Relaxed structures from a DFT study of 2H-MoSe2 (P63/mmc) with P on 2.08% of the Se sites (6.7×10²⁰ cm⁻³); bulk layered crystal, periodic array of neutral dopants, at the undoped r2SCAN+rVV10 lattice

They can include metastable forms, forms that only their symmetry keeps from distorting, and reference structures, such as a clean host or a free molecule. Many lattices were held, and may come from another functional.

A doped cell (24 Mo, 1 P and 47 Se atoms, net moment 0.1 μB), relaxed in r2SCAN+rVV10 on the undoped crystal's lattice:
72
Lattice="9.916 -5.725 0 0 -11.45 0 0 0 -13.0926" pbc="T T T"
Se 6.611 -13.359 -11.461
Se 1.653 -10.496 -11.462
Se 4.957 -10.495 -11.462
Se 8.263 -10.497 -11.462
Se 0 -7.633 -11.462
Se 3.305 -7.634 -11.461
Se 6.612 -7.633 -11.462
Se 1.653 -4.772 -11.462
Se 4.959 -4.77 -11.462
Se 8.263 -4.771 -11.462
Se 0 -1.908 -11.461
Se 3.304 -1.908 -11.462
Mo 1.652 -12.402 -9.799
Mo 4.958 -12.404 -9.801
Mo 8.265 -12.405 -9.799
Mo 0 -9.542 -9.803
Mo 3.303 -9.542 -9.799
Mo 6.611 -9.542 -9.802
Mo 1.651 -6.68 -9.799
Mo 4.958 -6.679 -9.801
Mo 8.264 -6.677 -9.799
Mo 0 -3.816 -9.801
Mo 3.305 -3.817 -9.802
Mo 6.613 -3.817 -9.799
Se 8.269 -16.217 -8.139
Se 6.611 -13.359 -8.143
Se 1.647 -10.492 -8.139
Se 4.958 -10.496 -8.144
Se 8.263 -10.496 -8.144
Se 0 -7.64 -8.139
Se 3.305 -7.634 -8.143
Se 6.611 -7.633 -8.144
Se 1.653 -4.771 -8.144
Se 4.958 -4.771 -8.144
Se 0 -1.908 -8.143
Se 3.305 -1.908 -8.144
Se 4.948 -12.398 -4.953
Se 6.611 -9.542 -4.951
Se 4.968 -6.673 -4.953
Se 0 -3.828 -4.953
Se 3.305 -3.817 -4.951
Se 6.627 -15.263 -4.948
Se 1.641 -12.392 -4.948
Se 8.268 -12.421 -4.948
Se 3.289 -9.538 -4.948
Se 1.648 -6.696 -4.948
Se 8.275 -6.667 -4.948
P 0 -9.542 -4.799
Mo 8.287 -16.207 -3.288
Mo 6.599 -13.352 -3.297
Mo 1.629 -10.482 -3.288
Mo 4.953 -10.492 -3.296
Mo 8.262 -10.502 -3.296
Mo 0 -7.661 -3.288
Mo 3.317 -7.627 -3.297
Mo 6.616 -7.631 -3.296
Mo 1.654 -4.777 -3.296
Mo 4.963 -4.767 -3.296
Mo 0 -1.921 -3.297
Mo 3.3 -1.906 -3.296
Se 6.609 -15.256 -1.636
Se 4.949 -12.399 -1.637
Se 8.253 -12.408 -1.636
Se 0 -9.542 -1.596
Se 3.307 -9.531 -1.636
Se 6.611 -9.542 -1.642
Se 1.663 -6.683 -1.636
Se 4.967 -6.674 -1.637
Se 8.272 -6.686 -1.636
Se 0 -3.827 -1.637
Se 3.305 -3.817 -1.642
Se 1.644 -0.961 -1.636
